Relaxed structures: Ni3Sn2Bi2

Films of Ni3Sn2Bi2 with (110) faces were cut to different thicknesses. Each has the bulk's composition, and bare surfaces. Indices refer to the conventional cell of the ordered crystal (C2/m). The in-plane lattice was held at the bulk's, and all atoms relaxed.

The (110) surface of Ni3Sn2Bi2 (C2/m), 3.9 Å film, relaxed in PBEsol:
7
Lattice="5.4522 -0.0003 0 -1.7574 6.2874 0 0 0 16.2911" pbc="T T F"
Bi 4.375 3.054 6.554
Sn 3.296 0.098 7.372
Ni 0 1.327 8.146
Ni 0.493 4.229 8.148
Ni 3.202 4.712 8.143
Sn 2.156 2.556 8.919
Bi -0.68 5.888 9.737

The (110) surface of Ni3Sn2Bi2 (C2/m), 7.7 Å film, relaxed in PBEsol:
14
Lattice="5.4522 -0.0003 0 -1.7574 6.2874 0 0 0 20.155" pbc="T T F"
Sn 2.375 6.067 6.763
Bi 3.853 3.311 7.142
Ni 1.032 3.879 7.584
Ni -0.107 1.523 8.236
Bi -0.206 5.867 8.676
Ni 2.726 5.06 9.158
Sn 1.491 2.837 9.838
Sn 3.961 1.144 10.317
Ni 0.969 5.208 10.997
Bi 3.901 4.402 11.479
Ni 0.107 2.458 11.919
Ni 4.42 0.102 12.571
Bi 1.599 0.67 13.013
Sn 1.319 4.202 13.392

The (110) surface of Ni3Sn2Bi2 (C2/m), 11.6 Å film, relaxed in PBEsol:
21
Lattice="5.4522 -0.0003 0 -1.7574 6.2874 0 0 0 24.0189" pbc="T T F"
Sn 2.399 6.036 6.677
Bi 3.841 3.281 7.143
Ni 1.004 3.851 7.575
Ni -0.14 1.472 8.271
Bi -0.172 5.86 8.688
Ni 2.674 5.118 9.086
Sn 1.454 2.838 9.825
Sn 3.996 1.153 10.395
Ni 1.028 5.136 11.121
Bi 3.829 4.539 11.369
Ni 0 2.654 12.009
Bi 1.623 0.769 12.65
Ni 4.424 0.173 12.898
Sn 1.456 4.155 13.624
Sn 3.997 2.47 14.194
Ni 2.778 0.191 14.933
Bi -1.585 5.736 15.331
Ni 0.14 3.837 15.748
Ni 4.448 1.457 16.444
Bi 1.611 2.027 16.876
Sn 1.296 5.56 17.342
